Computed properties of Cu2IrAg (Pmmm)

This crystal was derived from Ru2IrAg (Pmmm; itself made from Ir by substitution) by replacing Ru by Cu.

r2SCAN: meta-GGA DFT (our DFT code), gave the structure
PBEsol: plane-wave DFT (our DFT code), relaxed for itself

Computing times, on virtual CPUs of a shared AMD EPYC server
Method | k-points | One run
r2SCAN (our DFT code) | 14×10×7 | 40 s on 1 CPU
PBEsol (our DFT code) | 14×10×7 | 38 s on 1 CPU
rSCAN (GPAW) | 14×10×7 | not given
HSE06 (our DFT code) | 11×8×6 | 38 s on 4 CPUs
One run is the wall time to compute the 4-atom cell from scratch, at fixed geometry with those k-points, plus any analysis of its bands, orbitals and charges, which differs between methods.

The plasma energy is the unscreened one, from the bands' slopes on the Fermi surface, which was sampled on a fine grid of its own, and not on the k-mesh. It is not the plasmon's energy, which is shifted by transitions between bands. Among metals that have been measured, Drude fits to optical data mostly come within 10% of such values for simple and noble metals. They are up to about 40% lower for transition metals and their compounds, and lower still for strongly correlated ones. The mean over directions is a root mean square. Spin-orbit coupling can matter with Ir: in tests on metals with 5d elements, it lowered the plasma energy by 5% typically and 17% at most. The resistivity is only the part that phonons cause in a perfect, ordered crystal, by the Boltzmann equation with harmonic phonons and no thermal expansion. In tests, half of 74 compounds measured 1.1 to 2 times r2SCAN's value, or 1.2 to 2.1 times PBEsol's, in part from their defects. A quarter measured more, carbides often several times as much, and a few about a third less than was computed. Spin-orbit coupling is left out, and can matter with Ir: in tests with Ta, W, Re, Ir and Pt, leaving it out put the resistivity 4 to 36% low. The mean over directions is the inverse of the mean conductivity, and is near a polycrystal's value.

Method | Formation energy (eV/atom) | Volume per atom (Å³) | Resistivity from phonons at 300 K (mean over directions), in μΩ cm | Drude plasma energy (mean over directions), in eV
r2SCAN | 0.207 | 13.75 | 18.5 | 5.68
PBEsol | 0.212 | 13.47 | 16.7 | 5.64

It has no band gap in r2SCAN, and the states at the Fermi level are mainly Ir d and Cu d. It has none in HSE06 either.

At 0 K, r2SCAN finds no imaginary vibration in a supercell of 160 atoms. In r2SCAN it is unstable against its elements.

Orthorhombic, Pmmm (No. 47), with a = 2.675 Å, b = 3.651 Å, c = 5.630 Å
Cu 2q (0, 0, 0.271)
Ag 1f (1/2, 1/2, 0)
Ir 1h (1/2, 1/2, 1/2)